Computed properties of In3AsSSe2 (Pmn21)

The starting structure is a calculated one, made by putting other elements into a structure from the Materials Project or the Crystallography Open Database and relaxing it with the learned potential PET-OMat.

Structure relaxed by HSE06 in our DFT code. Relaxed separately: r2SCAN (our DFT code) and the machine-learned potential SevenNet-l3i5.

Computing times, on virtual CPUs of a shared AMD EPYC server
Method | k-points | One run
HSE06 (our DFT code) | 7×2×5 | 1.7 min on 8 CPUs
HSE06 (VASP) | 4×1×3 | not given
r2SCAN (our DFT code) | 7×2×5 | 1.7 min on 2 CPUs
r2SCAN+D3(BJ)-ATM (our DFT code) | 7×2×5 | 1.7 min on 1 CPU
HISS (our DFT code) | 4×1×3 | 2.1 min on 2 CPUs
SevenNet-l3i5 | n/a | under 1 s on 1 CPU
One run is the wall time to compute the 14-atom cell from scratch, at fixed geometry with those k-points, plus any analysis of its bands, orbitals and charges, which differs between methods. Semilocal runs correct the energies, forces and stresses of HSE06 (VASP) and HISS (our DFT code) for a coarse k-mesh, and a single run's time leaves them out.

The formation energy's elemental references include the S8 molecule.

{"space_group": "Pmn21 (No. 31)", "abc_angstrom": [4.149, 16.731, 5.976], "angles": [90, 90, 90], "sites": [["S", "2a", 0, 0.1899, 0.2264], ["As", "2a", 0, 0.9324, 0.2327], ["Se", "2a", 0, 0.4308, 0.1837], ["Se", "2a", 0, 0.683, 0.2255], ["In", "2a", 0, 0.0649, 0.9964], ["In", "2a", 0, 0.5662, 0.9592], ["In", "2a", 0, 0.8038, 0.9746]]}

Property | HSE06 | r2SCAN | SevenNet-l3i5
Band gap (eV) | 1.03 | 0.53 | n/a
Formation energy (eV/atom) | −0.553 | −0.601 | −0.440
Volume per atom (Å³) | 29.63 | 29.28 | 30.59
Bulk modulus (GPa) | n/a | n/a | 25
Harmonic-mean electron mass (m_e) | n/a | 0.129 | n/a
Harmonic-mean hole mass (m_e) | n/a | 1.13 | n/a

In HSE06 the gap is direct; the valence edge is mainly Se p. PBEsol in our DFT code disagrees on the band gap, giving 0.04 eV. Local-orbital PBEsol in the program GPAW disagrees on the band gap, giving 0.05 eV.

At 0 K, PBEsol in our DFT code finds no imaginary vibration at the zone centre.